Orthorhombic MgGa2O4 from first principles

MgGa2O4 was derived from MgAl2O4 (Cmcm) by replacing Al by Ga.

We optimised the atoms and lattice with plane-wave r2SCAN in our DFT code, keeping the symmetry. We then ran the hybrid HSE06 (our DFT code) on the result. For comparison we relaxed it with PBEsol (our DFT code) and the machine-learned potential MACE-MPA-0.

Computing times, on virtual CPUs of a shared AMD EPYC server
Method | k-points | One run
r2SCAN (our DFT code) | 9×9×3 | 74 s on 1 CPU
PBEsol (our DFT code) | 9×9×3 | 41 s on 1 CPU
r2SCAN+D4 (our DFT code) | 9×9×3 | 32 s on 1 CPU
TASK (VASP) | 9×9×3 | not given
HSE06 (our DFT code) | 5×5×2 | 57 s on 1 CPU
r2SCANh (our DFT code) | 5×5×2 | 41 s on 2 CPUs
HSE06+BSE (VASP) | 9×9×3 | not given
MACE-MPA-0 | n/a | under 1 s on 1 CPU
One run is the wall time to compute the 14-atom cell from scratch, at fixed geometry with those k-points, plus any analysis of its bands, orbitals and charges, which differs between methods. The time of a method with +BSE in its name includes its semilocal bands and screening, but not the run whose gap it borrows.

data_MgGa2O4
_symmetry_space_group_name_H-M 'Cmcm'
_symmetry_Int_Tables_number 63
_cell_length_a 2.874
_cell_length_b 9.52
_cell_length_c 9.589
_cell_angle_alpha 90
_cell_angle_beta 90
_cell_angle_gamma 90
loop_
_atom_site_label
_atom_site_fract_x
_atom_site_fract_y
_atom_site_fract_z
O1 0 0 0
O2 0 0.5412 0.25
O3 0 0.2736 0.1131
Mg1 0 0.1101 0.75
Ga1 0 0.6343 0.0741

Mg has 6 O at 2.03 to 2.24 Å; Ga has 6 O at 1.91 to 2.05 Å.

At 0 K, r2SCAN finds no imaginary vibration at the zone centre, though MACE-MPA-0 finds it unstable, with imaginary vibration in a supercell of 56 atoms (down to 34i cm⁻¹).

Band gap (eV): r2SCAN gives 3.66, HSE06 gives 4.67, PBEsol gives 2.80
Formation energy (eV/atom): r2SCAN gives −2.275, PBEsol gives −2.121, MACE-MPA-0 gives −2.186
Volume per atom (Å³): r2SCAN gives 9.37, PBEsol gives 9.43, MACE-MPA-0 gives 9.71
Mean static permittivity: r2SCAN gives 28.8, PBEsol gives 35.1
Bulk modulus (GPa): PBEsol gives 190, MACE-MPA-0 gives 174
Harmonic-mean electron mass (m_e): r2SCAN gives 0.282, PBEsol gives 0.255

In r2SCAN the gap is indirect; the valence edge is mainly O p; the conduction edge is mainly Ga s and O s. Excitons were added by the Bethe-Salpeter equation (HSE06+BSE, in VASP), on r2SCAN bands moved rigidly to the gap of HSE06. The equation's k-mesh and limited bands can put its refractive index 5% off, or 10% near the absorption edge. HSE06's gap is often 1 to 3 eV too narrow in a wide-gap crystal, and about 1 eV in a thin film, which puts the excitons too low by as much, and an index up to 15% too high. In HSE06+BSE, the mean refractive index at 589 nm is 1.96.

A sample of this composition has been made, with a cell that fits Fd-3m (Zhang et al., 2022).